Trigonal BaMnO2 from first principles

BaMnO2 was derived from EuMnO2 (R-3m; itself made from EuO by substitution) by replacing Eu by Ba.

The geometry is from PBE (VASP, 520 eV cutoff) under symmetry constraints. Single-point runs followed with r2SCAN+rVV10 (VASP). Values from the machine-learned potential PET-OMat-S follow a separate relaxation.

Computing times, on virtual CPUs of a shared server
Method | k-points | One run
PBE (VASP) | 12×12×12 | 1.8 min on 4 CPUs
r2SCAN+rVV10 (VASP) | 12×12×12 | 6.7 min on 4 CPUs
PET-OMat-S | n/a | under 1 s on 1 CPU
One run is the wall time to compute the 4-atom cell from scratch, at fixed geometry with those k-points, plus any analysis of its bands, orbitals and charges, which differs between methods.

A machine-learned potential finds that this structure, once disturbed, distorts and gains at least 151 meV per atom. The formation energy's elemental references include antiferromagnetic fcc Mn. Bulk BaMnO2 was computed with parallel spins. At its relaxed geometry under PBE, one antiparallel start ends within 15 meV per magnetic atom, so the true order is left open.

The crystal is trigonal (R-3m). Its primitive cell in fractional coordinates:
a, b, c = 3.575, 3.575, 6.105 Å; α, β, γ = 107.02°, 107.02°, 60°
O 0.2665 0.2665 0.7994
O 0.7335 0.7335 0.2006
Mn 0 0 0
Ba 0.5 0.5 0.5

Ba has 6 O at 2.69 Å; Mn has 6 O at 2.36 Å.

Property | PBE | PET-OMat-S | r2SCAN+rVV10
Band gap (eV) | 0.20 | n/a | 0.91
Formation energy (eV/atom) | −1.663 | n/a | n/a
Spin moment per atom (μB) | 1.25 | n/a | 1.25
Volume per atom (Å³) | 15.90 | 16.08 | n/a

The PBE gap is so narrow that the bands may be crossed or inverted.

At 0 K, PET-OMat-S finds it unstable against strain.